Relaxed structures: V2FeAu

Hydrostatic pressure was applied to V2FeAu. The atoms and the lattice relaxed at each pressure.

V2FeAu (P4/mmm), at 4 GPa, spin-polarized, relaxed in PBEsol (VASP):
{"group": "P4/mmm", "cell": {"a": 3.11, "c": 5.426}, "sites": [["Au", "1d", 0.5, 0.5, 0.5], ["Fe", "1c", 0.5, 0.5, 0], ["V", "2g", 0, 0, 0.2089]]}

V2FeAu (P4/mmm), at 8 GPa, spin-polarized, relaxed in PBEsol (VASP):
{"group": "P4/mmm", "cell": {"a": 3.092, "c": 5.39}, "sites": [["Au", "1d", 0.5, 0.5, 0.5], ["Fe", "1c", 0.5, 0.5, 0], ["V", "2g", 0, 0, 0.2093]]}

V2FeAu (P4/mmm), at 12 GPa, spin-polarized, relaxed in PBEsol (VASP):
{"group": "P4/mmm", "cell": {"a": 3.076, "c": 5.357}, "sites": [["Au", "1d", 0.5, 0.5, 0.5], ["Fe", "1c", 0.5, 0.5, 0], ["V", "2g", 0, 0, 0.2095]]}

V2FeAu (P4/mmm), at 16 GPa, spin-polarized, relaxed in PBEsol (VASP) (doubtful):
{"group": "P4/mmm", "cell": {"a": 3.061, "c": 5.329}, "sites": [["Au", "1d", 0.5, 0.5, 0.5], ["Fe", "1c", 0.5, 0.5, 0], ["V", "2g", 0, 0, 0.2097]]}
